Relaxed structures: Sc4AsP2Te

In Sc4AsP2Te, every Sc atom was replaced by Y or In. Each began in the structure of Sc4AsP2Te, and the atoms and the lattice relaxed within its symmetry.

Sc4AsP2Te (Cmmm), relaxed in r2SCAN (our DFT code):
{"group": "Cmmm", "cell": {"a": 7.803, "b": 10.994, "c": 3.881}, "sites": [["As", "2c", 0, 0.5, 0.5], ["P", "4e", 0.25, 0.25, 0], ["Sc", "4g", 0.231, 0.5, 0], ["Sc", "4j", 0, 0.2586, 0.5], ["Te", "2d", 0, 0, 0.5]]}

Sc4AsP2Te (Cmmm), relaxed in r2SCAN+SOC (our DFT code):
{"group": "Cmmm", "cell": {"a": 7.803, "b": 10.994, "c": 3.881}, "sites": [["As", "2c", 0, 0.5, 0.5], ["P", "4e", 0.25, 0.25, 0], ["Sc", "4g", 0.231, 0.5, 0], ["Sc", "4j", 0, 0.2586, 0.5], ["Te", "2d", 0, 0, 0.5]]}

Sc4AsP2Te (Cmmm), relaxed in MS0 (VASP):
{"group": "Cmmm", "cell": {"a": 7.813, "b": 11.024, "c": 3.896}, "sites": [["As", "2c", 0, 0.5, 0.5], ["P", "4e", 0.25, 0.25, 0], ["Sc", "4g", 0.2324, 0.5, 0], ["Sc", "4j", 0, 0.2593, 0.5], ["Te", "2d", 0, 0, 0.5]]}

Sc4AsP2Te (Cmmm), relaxed in rev-vdW-DF2 (CP2K):
{"group": "Cmmm", "cell": {"a": 7.783, "b": 10.968, "c": 3.873}, "sites": [["As", "2c", 0, 0.5, 0.5], ["P", "4e", 0.25, 0.25, 0], ["Sc", "4g", 0.2314, 0.5, 0], ["Sc", "4j", 0, 0.2586, 0.5], ["Te", "2d", 0, 0, 0.5]]}

Y4AsP2Te (Cmmm), relaxed in PBEsol (our DFT code):
{"group": "Cmmm", "cell": {"a": 8.177, "b": 11.52, "c": 4.064}, "sites": [["As", "2c", 0, 0.5, 0.5], ["P", "4e", 0.25, 0.25, 0], ["Te", "2d", 0, 0, 0.5], ["Y", "4g", 0.2337, 0.5, 0], ["Y", "4j", 0, 0.2575, 0.5]]}

Y4AsP2Te (Cmmm), relaxed in r2SCAN+SOC (our DFT code):
{"group": "Cmmm", "cell": {"a": 8.283, "b": 11.672, "c": 4.118}, "sites": [["As", "2c", 0, 0.5, 0.5], ["P", "4e", 0.25, 0.25, 0], ["Te", "2d", 0, 0, 0.5], ["Y", "4g", 0.233, 0.5, 0], ["Y", "4j", 0, 0.2578, 0.5]]}

Y4AsP2Te (Cmmm), relaxed in MS0 (VASP):
{"group": "Cmmm", "cell": {"a": 8.282, "b": 11.677, "c": 4.118}, "sites": [["As", "2c", 0, 0.5, 0.5], ["P", "4e", 0.25, 0.25, 0], ["Te", "2d", 0, 0, 0.5], ["Y", "4g", 0.2332, 0.5, 0], ["Y", "4j", 0, 0.2579, 0.5]]}

Y4AsP2Te (Cmmm), relaxed in HSE06 (our DFT code):
{"group": "Cmmm", "cell": {"a": 8.252, "b": 11.642, "c": 4.104}, "sites": [["As", "2c", 0, 0.5, 0.5], ["P", "4e", 0.25, 0.25, 0], ["Te", "2d", 0, 0, 0.5], ["Y", "4g", 0.2333, 0.5, 0], ["Y", "4j", 0, 0.2577, 0.5]]}

In4AsP2Te (Cmmm), unstable to distortion according to a learned potential, relaxed in PBEsol (our DFT code):
{"group": "Cmmm", "cell": {"a": 8.061, "b": 11.39, "c": 4.003}, "sites": [["As", "2c", 0, 0.5, 0.5], ["In", "4g", 0.232, 0.5, 0], ["In", "4j", 0, 0.2585, 0.5], ["P", "4e", 0.25, 0.25, 0], ["Te", "2d", 0, 0, 0.5]]}

In4AsP2Te (Cmmm), unstable to distortion according to a learned potential, relaxed in r2SCAN+SOC (our DFT code):
{"group": "Cmmm", "cell": {"a": 8.125, "b": 11.47, "c": 4.026}, "sites": [["As", "2c", 0, 0.5, 0.5], ["In", "4g", 0.2314, 0.5, 0], ["In", "4j", 0, 0.2587, 0.5], ["P", "4e", 0.25, 0.25, 0], ["Te", "2d", 0, 0, 0.5]]}

In4AsP2Te (Cmmm), unstable to distortion according to a learned potential, relaxed in MS0 (VASP):
{"group": "Cmmm", "cell": {"a": 8.135, "b": 11.465, "c": 4.009}, "sites": [["As", "2c", 0, 0.5, 0.5], ["In", "4g", 0.231, 0.5, 0], ["In", "4j", 0, 0.2577, 0.5], ["P", "4e", 0.25, 0.25, 0], ["Te", "2d", 0, 0, 0.5]]}

In4AsP2Te (Cmmm), unstable to distortion according to a learned potential, relaxed in HSE06 (our DFT code):
{"group": "Cmmm", "cell": {"a": 8.081, "b": 11.38, "c": 4.045}, "sites": [["As", "2c", 0, 0.5, 0.5], ["In", "4g", 0.2315, 0.5, 0], ["In", "4j", 0, 0.2585, 0.5], ["P", "4e", 0.25, 0.25, 0], ["Te", "2d", 0, 0, 0.5]]}

In4AsP2Te (Cmmm), unstable to distortion according to a learned potential, relaxed in rev-vdW-DF2 (CP2K):
{"group": "Cmmm", "cell": {"a": 8.206, "b": 11.595, "c": 4.083}, "sites": [["As", "2c", 0, 0.5, 0.5], ["In", "4g", 0.2321, 0.5, 0], ["In", "4j", 0, 0.2584, 0.5], ["P", "4e", 0.25, 0.25, 0], ["Te", "2d", 0, 0, 0.5]]}

Y4AsP2Te (Cmmm), held on the lattice of Sc4AsP2Te, relaxed in r2SCAN (our DFT code):
{"group": "Cmmm", "cell": {"a": 7.803, "b": 10.994, "c": 3.881}, "sites": [["As", "2c", 0, 0.5, 0.5], ["P", "4e", 0.25, 0.25, 0], ["Te", "2d", 0, 0, 0.5], ["Y", "4g", 0.2351, 0.5, 0], ["Y", "4j", 0, 0.257, 0.5]]}

Y4AsP2Te (Cmmm), held on the lattice of Sc4AsP2Te, relaxed in PBEsol (our DFT code):
{"group": "Cmmm", "cell": {"a": 7.709, "b": 10.859, "c": 3.832}, "sites": [["As", "2c", 0, 0.5, 0.5], ["P", "4e", 0.25, 0.25, 0], ["Te", "2d", 0, 0, 0.5], ["Y", "4g", 0.2356, 0.5, 0], ["Y", "4j", 0, 0.2567, 0.5]]}

Y4AsP2Te (Cmmm), held on the lattice of Sc4AsP2Te, relaxed in r2SCAN+SOC (our DFT code):
{"group": "Cmmm", "cell": {"a": 7.803, "b": 10.994, "c": 3.881}, "sites": [["As", "2c", 0, 0.5, 0.5], ["P", "4e", 0.25, 0.25, 0], ["Te", "2d", 0, 0, 0.5], ["Y", "4g", 0.2351, 0.5, 0], ["Y", "4j", 0, 0.257, 0.5]]}

Y4AsP2Te (Cmmm), held on the lattice of Sc4AsP2Te, relaxed in MS0 (VASP):
{"group": "Cmmm", "cell": {"a": 7.812, "b": 11.024, "c": 3.896}, "sites": [["As", "2c", 0, 0.5, 0.5], ["P", "4e", 0.25, 0.25, 0], ["Te", "2d", 0, 0, 0.5], ["Y", "4g", 0.2353, 0.5, 0], ["Y", "4j", 0, 0.2569, 0.5]]}

Y4AsP2Te (Cmmm), held on the lattice of Sc4AsP2Te, relaxed in HSE06 (our DFT code):
{"group": "Cmmm", "cell": {"a": 7.777, "b": 10.971, "c": 3.866}, "sites": [["As", "2c", 0, 0.5, 0.5], ["P", "4e", 0.25, 0.25, 0], ["Te", "2d", 0, 0, 0.5], ["Y", "4g", 0.2354, 0.5, 0], ["Y", "4j", 0, 0.2569, 0.5]]}
